Crystal record: Nb2W2Mo (C2/m)

The starting structure is that of W (Im-3m), with 2/5 of the W replaced by Nb and 1/5 of the W replaced by Mo in one ordered arrangement.

Structure relaxed by PBE in the program GPAW. Relaxed separately: the machine-learned potential PET-MAD-S 1.6.

Computing times, on virtual CPUs of a shared server
Method | k-points | One run
PBE (GPAW) | 9×9×15 | 3 min on 8 CPUs
PET-MAD-S 1.6 | n/a | under 1 s on 1 CPU
One run is the wall time to compute the 5-atom cell from scratch, at fixed geometry with those k-points, plus any analysis of its bands, orbitals and charges, which differs between methods.

The density of states is a broadened average over interpolated bands, and can be 20% or more from the value at the Fermi level itself.

The crystal is monoclinic (C2/m). Its primitive cell in JSON:
{"lattice_angstrom": [[6.6423, -2.2706, -0.0078], [6.6423, 2.2706, -0.0078], [-0.394, 0.0, 2.7641]], "species": ["Nb", "Nb", "Mo", "W", "W"], "fractional": [[0.1005, 0.1005, 0.3933], [0.8995, 0.8995, 0.6067], [0.5, 0.5, 0.0], [0.2989, 0.2989, 0.1945], [0.7011, 0.7011, 0.8055]]}

Property | PBE | PET-MAD-S 1.6
Formation energy (eV/atom) | −0.074 | −0.041
Volume per atom (Å³) | 16.67 | 16.69
Bulk modulus (GPa) | n/a | 173
Density of states at E_F (states/eV per atom) | 0.51 | n/a

It has no band gap in PBE, and the states at the Fermi level are mainly Nb d and W d.

At 0 K, PET-MAD-S 1.6 finds no imaginary vibration in a supercell of 80 atoms.